Relaxed structures: CdHgSSe

One point defect at a time was put into CdHgSSe: Hg-on-S antisite; Se vacancy; Hg-on-Cd antisite. The perfect cell has 28 atoms. Its lattice was held, and the atoms relaxed.

A neutral Hg-on-S antisite in CdHgSSe (R3m), 28-atom cell, relaxed in PBEsol (VASP):
{"group": "R3", "cell": {"a": 11.203, "c": 20.755}, "sites": [["Cd", "3a", 0, 0, 0.1471], ["Cd", "9b", 0.0422, 0.8041, 0.8109], ["Cd", "9b", 0.1234, 0.403, 0.1459], ["Hg", "3a", 0, 0, 0.5191], ["Hg", "3a", 0, 0, 0.6612], ["Hg", "9b", 0.0518, 0.814, 0.3061], ["Hg", "9b", 0.1404, 0.4364, 0.6357], ["S", "9b", 0.0418, 0.8083, 0.184], ["S", "9b", 0.1447, 0.4365, 0.5141], ["Se", "3a", 0, 0, 0.0202], ["Se", "9b", 0.0541, 0.8058, 0.6837], ["Se", "9b", 0.1453, 0.4284, 0.0203]]}

A neutral Se vacancy in CdHgSSe (R3m), 28-atom cell, relaxed in PBEsol (VASP):
{"group": "R3", "cell": {"a": 11.203, "c": 20.755}, "sites": [["Cd", "3a", 0, 0, 0.0309], ["Cd", "9b", 0.0509, 0.8128, 0.6657], ["Cd", "9b", 0.137, 0.4264, 0.0018], ["Hg", "3a", 0, 0, 0.4936], ["Hg", "9b", 0.0673, 0.8167, 0.1693], ["Hg", "9b", 0.1663, 0.0311, 0.831], ["S", "3a", 0, 0, 0.3694], ["S", "9b", 0.049, 0.8075, 0.0416], ["S", "9b", 0.1488, 0.4322, 0.3728], ["Se", "9b", 0.0714, 0.8161, 0.5379], ["Se", "9b", 0.1395, 0.407, 0.873]]}

A neutral Hg-on-Cd antisite in CdHgSSe (R3m), 28-atom cell, relaxed in PBEsol (VASP):
{"group": "R3", "cell": {"a": 11.203, "c": 20.755}, "sites": [["Cd", "9b", 0.0478, 0.8097, 0.6708], ["Cd", "9b", 0.143, 0.4288, 0.0042], ["Hg", "3a", 0, 0, 0.0032], ["Hg", "3a", 0, 0, 0.4961], ["Hg", "9b", 0.0477, 0.8093, 0.1629], ["Hg", "9b", 0.1419, 0.4279, 0.4956], ["S", "3a", 0, 0, 0.3736], ["S", "9b", 0.0479, 0.8085, 0.0405], ["S", "9b", 0.1428, 0.4285, 0.3731], ["Se", "3a", 0, 0, 0.8753], ["Se", "9b", 0.0481, 0.8098, 0.5434], ["Se", "9b", 0.143, 0.4288, 0.8768]]}
